Computed properties of GeTeS4 (P2/m)

This crystal was built from SnTeS4 (P2/m) by replacing Sn by Ge.

r2SCAN+D3(BJ): meta-GGA DFT (VASP), gave the structure
HSE06+D3(BJ): hybrid DFT (VASP), at the r2SCAN+D3(BJ) geometry
rev-vdW-DF2: plane-wave DFT (VASP), relaxed for itself
MS0: meta-GGA DFT (VASP), at the r2SCAN+D3(BJ) geometry

Computing times, on virtual CPUs of a shared Intel Xeon server
Method | k-points | One run
r2SCAN+D3(BJ) (VASP) | 6×10×6 | 3.9 min on 2 CPUs
rev-vdW-DF2 (VASP) | 6×10×6 | 3 min on 1 CPU
r2SCAN+rVV10 (VASP) | 6×10×6 | 5 min on 2 CPUs
MS0 (VASP) | 6×10×6 | 6.4 min on 1 CPU
HSE06+D3(BJ) (VASP) | 3×5×4 | 3.2 min on 16 CPUs
One run is the wall time to compute the 6-atom cell from scratch, at fixed geometry with those k-points, plus any analysis of its bands, orbitals and charges, which differs between methods.

Spin-orbit coupling is left out of the properties listed below, though the crystal holds Te. The formation energy's elemental references include the S8 molecule. MS0 is the first meta-GGA “made simple”. MS0 typically makes a semiconductor's gap 0.6 eV too narrow. The density of states is a broadened average over interpolated bands, and can be 20% or more from the value at the Fermi level itself.

Property | Method and value
Band gap (eV) | r2SCAN+D3(BJ) gives 0.09, HSE06+D3(BJ) gives 0.49, rev-vdW-DF2 gives 0.00, MS0 gives 0.18
Formation energy (eV/atom) | r2SCAN+D3(BJ) gives −0.117, rev-vdW-DF2 gives −0.150
Volume per atom (Å³) | r2SCAN+D3(BJ) gives 22.14, rev-vdW-DF2 gives 22.14
Bulk modulus (GPa) | r2SCAN+D3(BJ) gives 35, rev-vdW-DF2 gives 33
Density of states at E_F (states/eV per atom) | rev-vdW-DF2 gives 0.13
Shear modulus (GPa) | r2SCAN+D3(BJ) gives 19, rev-vdW-DF2 gives 18

The hybrid MN12-SX in the program VASP has no result, as it failed a test of convergence.

The crystal is monoclinic (P2/m). Its primitive cell in POSCAR format:
GeTeS4
1.0
-0.0113 0 6.2992
0 3.576 0
-5.898 0 -0.0174
S Ge Te
4 1 1
Direct
0.3036 0 0.2541
0.6964 0 0.7459
0.1436 0.5 0.7614
0.8564 0.5 0.2386
0 0 0
0.5 0.5 0